Computed properties of As2SeS2O2 (C2/c)

As2SeS2O2 was modelled from N2SeS2O2 (C2/c) by replacing N by As.

How was it computed?
Structure relaxed by r2SCAN+D3(BJ) in the program VASP. Also run on that structure: the hybrid HSE06+D3(BJ) (VASP).

Computing times, on virtual CPUs of a shared Intel Xeon server
Method | k-points | One run
r2SCAN+D3(BJ) (VASP) | 7×7×4 | not given
r2SCAN+D3(BJ) (GPAW) | 7×7×4 | 30 min on 8 CPUs
r2SCAN+rVV10 (VASP) | 7×7×4 | not given
r2SCAN-L (VASP) | 7×7×4 | not given
CAM-B3LYP (VASP) | 4×4×3 | not given
HSE06+D3(BJ) (VASP) | 4×4×3 | not given
One run is the wall time to compute the 14-atom cell from scratch, at fixed geometry with those k-points, plus any analysis of its bands, orbitals and charges, which differs between methods.

An atom moved by 1.2 Å as the cell relaxed, so its bonds may not be those that it was built with. The cell's proportions changed by 32% as it relaxed. The formation energy's elemental references include the S8 molecule.

Where are the atoms?
The crystal is monoclinic (C2/c). Its primitive cell in POSCAR format:
As2SeS2O2
1.0
9.4457 -2.2664 -0.0828
9.4457 2.2664 -0.0828
-0.934 0 6.2821
As O S Se
4 4 4 2
Direct
0.2609 0.9172 0.231
0.7391 0.0828 0.769
0.0828 0.7391 0.269
0.9172 0.2609 0.731
0.773 0.5897 0.1562
0.227 0.4103 0.8438
0.4103 0.227 0.3438
0.5897 0.773 0.6562
0.067 0.2736 0.0625
0.933 0.7264 0.9375
0.7264 0.933 0.4375
0.2736 0.067 0.5625
0.7836 0.2164 0.25
0.2164 0.7836 0.75

What does the calculation predict?
Band gap (eV): r2SCAN+D3(BJ) gives 1.26, HSE06+D3(BJ) gives 1.78
Formation energy (eV/atom): r2SCAN+D3(BJ) gives −0.360
Volume per atom (Å³): r2SCAN+D3(BJ) gives 19.19
Harmonic-mean electron mass (m_e): r2SCAN+D3(BJ) gives 1.193

In r2SCAN+D3(BJ) the gap is indirect; the valence edge is mainly O p and As p. CAM-B3LYP typically makes a semiconductor's gap 2.5 eV too wide. The hybrid CAM-B3LYP in the program VASP disagrees on the band gap, giving 4.45 eV. Rev-vdW-DF2 in the program VASP disagrees on the harmonic-mean electron mass, giving 0.473 m_e.

What is known of its stability?
At 0 K, the machine-learned potential MACE-MPA-0+D3(BJ) finds no imaginary vibration in a supercell of 28 atoms.